Relaxed structures: ZrSn2O6

In ZrSn2O6, every Zr atom was replaced by Ti or Hf. Each began in the structure of ZrSn2O6, and the atoms and the lattice relaxed within its symmetry.

ZrSn2O6 (P-31m), relaxed in PBEsol (VASP):
{"group": "P-31m", "cell": {"a": 5.276, "c": 4.568}, "sites": [["O", "6k", 0, 0.3346, 0.2574], ["Sn", "2d", "1/3", "2/3", 0.5], ["Zr", "1a", 0, 0, 0]]}

ZrSn2O6 (P-31m), relaxed in r2SCAN-L (VASP):
{"group": "P-31m", "cell": {"a": 5.29, "c": 4.581}, "sites": [["O", "6k", 0, 0.3351, 0.2583], ["Sn", "2d", "1/3", "2/3", 0.5], ["Zr", "1a", 0, 0, 0]]}

TiSn2O6 (P-31m), relaxed in r2SCAN (VASP):
{"group": "P-31m", "cell": {"a": 5.194, "c": 4.362}, "sites": [["O", "6k", 0, 0.3235, 0.2486], ["Sn", "2d", "1/3", "2/3", 0.5], ["Ti", "1a", 0, 0, 0]]}

TiSn2O6 (P-31m), relaxed in PBEsol (VASP):
{"group": "P-31m", "cell": {"a": 5.197, "c": 4.351}, "sites": [["O", "6k", 0, 0.3225, 0.247], ["Sn", "2d", "1/3", "2/3", 0.5], ["Ti", "1a", 0, 0, 0]]}

TiSn2O6 (P-31m), relaxed in r2SCAN-L (VASP):
{"group": "P-31m", "cell": {"a": 5.211, "c": 4.364}, "sites": [["O", "6k", 0, 0.3231, 0.2479], ["Sn", "2d", "1/3", "2/3", 0.5], ["Ti", "1a", 0, 0, 0]]}

HfSn2O6 (P-31m), relaxed in r2SCAN (VASP):
{"group": "P-31m", "cell": {"a": 5.257, "c": 4.534}, "sites": [["Hf", "1a", 0, 0, 0], ["O", "6k", 0, 0.3329, 0.257], ["Sn", "2d", "1/3", "2/3", 0.5]]}

HfSn2O6 (P-31m), relaxed in PBEsol (VASP):
{"group": "P-31m", "cell": {"a": 5.26, "c": 4.529}, "sites": [["Hf", "1a", 0, 0, 0], ["O", "6k", 0, 0.3325, 0.2556], ["Sn", "2d", "1/3", "2/3", 0.5]]}

HfSn2O6 (P-31m), relaxed in r2SCAN-L (VASP):
{"group": "P-31m", "cell": {"a": 5.272, "c": 4.54}, "sites": [["Hf", "1a", 0, 0, 0], ["O", "6k", 0, 0.3328, 0.2565], ["Sn", "2d", "1/3", "2/3", 0.5]]}

TiSn2O6 (P-31m), held on the lattice of ZrSn2O6, relaxed in r2SCAN (VASP):
{"group": "P-31m", "cell": {"a": 5.276, "c": 4.58}, "sites": [["O", "6k", 0, 0.3223, 0.254], ["Sn", "2d", "1/3", "2/3", 0.5], ["Ti", "1a", 0, 0, 0]]}

TiSn2O6 (P-31m), held on the lattice of ZrSn2O6, relaxed in PBEsol (VASP):
{"group": "P-31m", "cell": {"a": 5.276, "c": 4.568}, "sites": [["O", "6k", 0, 0.321, 0.2523], ["Sn", "2d", "1/3", "2/3", 0.5], ["Ti", "1a", 0, 0, 0]]}

TiSn2O6 (P-31m), held on the lattice of ZrSn2O6, relaxed in r2SCAN-L (VASP):
{"group": "P-31m", "cell": {"a": 5.29, "c": 4.581}, "sites": [["O", "6k", 0, 0.3218, 0.2531], ["Sn", "2d", "1/3", "2/3", 0.5], ["Ti", "1a", 0, 0, 0]]}
